Relaxed structures: TaIrAl

In TaIrAl, every Ir atom was replaced by Cu, Ru or Au. Each began in the structure of TaIrAl, and the atoms and the lattice relaxed within its symmetry.

TaIrAl (P-62m), relaxed in MS1 (VASP):
{"group": "P-62m", "cell": {"a": 7.405, "c": 2.903}, "sites": [["Al", "3g", 0, 0.7117, 0.5], ["Ir", "1a", 0, 0, 0], ["Ir", "2d", "1/3", "2/3", 0.5], ["Ta", "3f", 0, 0.3718, 0]]}

TaIrAl (P-62m), relaxed in r2SCAN+rVV10 (our DFT code):
{"group": "P-62m", "cell": {"a": 7.417, "c": 2.914}, "sites": [["Al", "3g", 0, 0.7118, 0.5], ["Ir", "1a", 0, 0, 0], ["Ir", "2d", "1/3", "2/3", 0.5], ["Ta", "3f", 0, 0.3717, 0]]}

TaCuAl (P-62m), unstable to distortion according to a learned potential, relaxed in PBEsol (our DFT code):
{"group": "P-62m", "cell": {"a": 7.072, "c": 3.034}, "sites": [["Al", "3g", 0, 0.7175, 0.5], ["Cu", "1a", 0, 0, 0], ["Cu", "2d", "1/3", "2/3", 0.5], ["Ta", "3f", 0, 0.3797, 0]]}

TaCuAl (P-62m), unstable to distortion according to a learned potential, relaxed in MS1 (VASP):
{"group": "P-62m", "cell": {"a": 7.057, "c": 3.047}, "sites": [["Al", "3g", 0, 0.7197, 0.5], ["Cu", "1a", 0, 0, 0], ["Cu", "2d", "1/3", "2/3", 0.5], ["Ta", "3f", 0, 0.382, 0]]}

TaCuAl (P-62m), unstable to distortion according to a learned potential, relaxed in r2SCAN+rVV10 (our DFT code):
{"group": "P-62m", "cell": {"a": 7.079, "c": 3.036}, "sites": [["Al", "3g", 0, 0.7173, 0.5], ["Cu", "1a", 0, 0, 0], ["Cu", "2d", "1/3", "2/3", 0.5], ["Ta", "3f", 0, 0.3799, 0]]}

TaRuAl (P-62m), relaxed in PBEsol (our DFT code):
{"group": "P-62m", "cell": {"a": 7.256, "c": 3.019}, "sites": [["Al", "3g", 0, 0.7165, 0.5], ["Ru", "1a", 0, 0, 0], ["Ru", "2d", "1/3", "2/3", 0.5], ["Ta", "3f", 0, 0.378, 0]]}

TaRuAl (P-62m), relaxed in MS1 (VASP):
{"group": "P-62m", "cell": {"a": 7.267, "c": 3.026}, "sites": [["Al", "3g", 0, 0.7173, 0.5], ["Ru", "1a", 0, 0, 0], ["Ru", "2d", "1/3", "2/3", 0.5], ["Ta", "3f", 0, 0.3789, 0]]}

TaRuAl (P-62m), relaxed in r2SCAN+rVV10 (our DFT code):
{"group": "P-62m", "cell": {"a": 7.254, "c": 3.043}, "sites": [["Al", "3g", 0, 0.7179, 0.5], ["Ru", "1a", 0, 0, 0], ["Ru", "2d", "1/3", "2/3", 0.5], ["Ta", "3f", 0, 0.3798, 0]]}

TaAuAl (P-62m), relaxed in PBEsol (our DFT code):
{"group": "P-62m", "cell": {"a": 7.544, "c": 3.032}, "sites": [["Al", "3g", 0, 0.7065, 0.5], ["Au", "1a", 0, 0, 0], ["Au", "2d", "1/3", "2/3", 0.5], ["Ta", "3f", 0, 0.3674, 0]]}

TaAuAl (P-62m), relaxed in MS1 (VASP):
{"group": "P-62m", "cell": {"a": 7.507, "c": 3.059}, "sites": [["Al", "3g", 0, 0.7081, 0.5], ["Au", "1a", 0, 0, 0], ["Au", "2d", "1/3", "2/3", 0.5], ["Ta", "3f", 0, 0.3693, 0]]}

TaAuAl (P-62m), relaxed in r2SCAN+rVV10 (our DFT code):
{"group": "P-62m", "cell": {"a": 7.552, "c": 3.041}, "sites": [["Al", "3g", 0, 0.7055, 0.5], ["Au", "1a", 0, 0, 0], ["Au", "2d", "1/3", "2/3", 0.5], ["Ta", "3f", 0, 0.3665, 0]]}

TaCuAl (P-62m), held on the lattice of TaIrAl, relaxed in r2SCAN (our DFT code):
{"group": "P-62m", "cell": {"a": 7.431, "c": 2.922}, "sites": [["Al", "3g", 0, 0.7105, 0.5], ["Cu", "1a", 0, 0, 0], ["Cu", "2d", "1/3", "2/3", 0.5], ["Ta", "3f", 0, 0.3725, 0]]}

TaCuAl (P-62m), held on the lattice of TaIrAl, relaxed in PBEsol (our DFT code):
{"group": "P-62m", "cell": {"a": 7.409, "c": 2.906}, "sites": [["Al", "3g", 0, 0.712, 0.5], ["Cu", "1a", 0, 0, 0], ["Cu", "2d", "1/3", "2/3", 0.5], ["Ta", "3f", 0, 0.3732, 0]]}

TaCuAl (P-62m), held on the lattice of TaIrAl, relaxed in MS1 (VASP):
{"group": "P-62m", "cell": {"a": 7.405, "c": 2.903}, "sites": [["Al", "3g", 0, 0.7136, 0.5], ["Cu", "1a", 0, 0, 0], ["Cu", "2d", "1/3", "2/3", 0.5], ["Ta", "3f", 0, 0.3746, 0]]}

TaCuAl (P-62m), held on the lattice of TaIrAl, relaxed in r2SCAN+rVV10 (our DFT code):
{"group": "P-62m", "cell": {"a": 7.417, "c": 2.914}, "sites": [["Al", "3g", 0, 0.7107, 0.5], ["Cu", "1a", 0, 0, 0], ["Cu", "2d", "1/3", "2/3", 0.5], ["Ta", "3f", 0, 0.3728, 0]]}
